Trigonal Ti3Mo3Al2C4 from first principles

This crystal was built from Ti3Ta3Al2C4 (P-3m1; itself made from Ti3AlC2 by substitution) by replacing Ta by Mo.

How was it computed?
The geometry is from PBEsol (420 eV cutoff) under symmetry constraints. Values from the machine-learned potential SevenNet-l3i5 follow a separate relaxation.

Computing times, on virtual CPUs of a shared Intel Xeon (Granite Rapids) server
Method | k-points | One run
PBEsol | 13×13×2 | 72 s on 1 CPU
r2SCAN | 13×13×2 | 28 s on 1 CPU
SevenNet-l3i5 | n/a | under 1 s on 1 CPU
One run is the wall time to compute the 12-atom cell from scratch, at fixed geometry with those k-points, plus any analysis of its bands, orbitals and charges, which differs between methods.

The density of states is a broadened average over interpolated bands, and can be 20% or more from the value at the Fermi level itself. The formation energy's elemental references include diamond-cubic C.

Where are the atoms?
The crystal is trigonal (P-3m1). Its primitive cell in POSCAR format:
Ti3Mo3Al2C4
1.0
2.6044 0 -1.5036
-2.6044 0 -1.5036
0 18.5003 0
C Al Ti Mo
4 2 3 3
Direct
0.3333 0.6667 0.4298
0.6667 0.3333 0.9315
0.3333 0.6667 0.0685
0.6667 0.3333 0.5702
0 0 0.7507
0 0 0.2493
0.6667 0.3333 0.3709
0.3333 0.6667 0.6291
0 0 0
0.3333 0.6667 0.8671
0.6667 0.3333 0.1329
0 0 0.5

What does the calculation predict?
Property | Method and value
Formation energy (eV/atom) | PBEsol gives −0.587, SevenNet-l3i5 gives −0.501
Volume per atom (Å³) | PBEsol gives 12.07, SevenNet-l3i5 gives 12.77
Bulk modulus (GPa) | SevenNet-l3i5 gives 182
Density of states within 0.4 eV of E_F (states/eV per atom) | PBEsol gives 0.38

It has no band gap in PBEsol, and the states at the Fermi level are mainly Mo d and Ti d.

What is known of its stability?
At 0 K, SevenNet-l3i5 finds it unstable, with imaginary vibration in a supercell of 48 atoms (down to 124i cm⁻¹).